Relaxed structures: Ca2LaAg2Al7

In Ca2LaAg2Al7, every Al atom was replaced by Ga or In. Each began in the structure of Ca2LaAg2Al7, and the atoms and the lattice relaxed within its symmetry.

Ca2LaAg2Ga7 (R-3m), relaxed in PBEsol (GPAW):
{"group": "R-3m", "cell": {"a": 5.571, "c": 26.352}, "sites": [["Ag", "6c", 0, 0, 0.337], ["Ca", "6c", 0, 0, 0.1421], ["Ga", "3b", 0, 0, 0.5], ["Ga", "18h", 0.0103, 0.5052, 0.9164], ["La", "3a", 0, 0, 0]]}

Ca2LaAg2In7 (R-3m), relaxed in PBEsol (GPAW):
{"group": "R-3m", "cell": {"a": 6.01, "c": 28.024}, "sites": [["Ag", "6c", 0, 0, 0.3358], ["Ca", "6c", 0, 0, 0.1416], ["In", "3b", 0, 0, 0.5], ["In", "18h", 0.008, 0.504, 0.9193], ["La", "3a", 0, 0, 0]]}

Ca2LaAg2Ga7 (R-3m), held on the lattice of Ca2LaAg2Al7, relaxed in r2SCAN (VASP):
{"group": "R-3m", "cell": {"a": 5.632, "c": 26.82}, "sites": [["Ag", "6c", 0, 0, 0.3375], ["Ca", "6c", 0, 0, 0.1419], ["Ga", "3b", 0, 0, 0.5], ["Ga", "18h", 0.0114, 0.5057, 0.9162], ["La", "3a", 0, 0, 0]]}

Ca2LaAg2Ga7 (R-3m), held on the lattice of Ca2LaAg2Al7, relaxed in PBEsol (GPAW):
{"group": "R-3m", "cell": {"a": 5.607, "c": 26.649}, "sites": [["Ag", "6c", 0, 0, 0.3371], ["Ca", "6c", 0, 0, 0.1419], ["Ga", "3b", 0, 0, 0.5], ["Ga", "18h", 0.0102, 0.5051, 0.9167], ["La", "3a", 0, 0, 0]]}
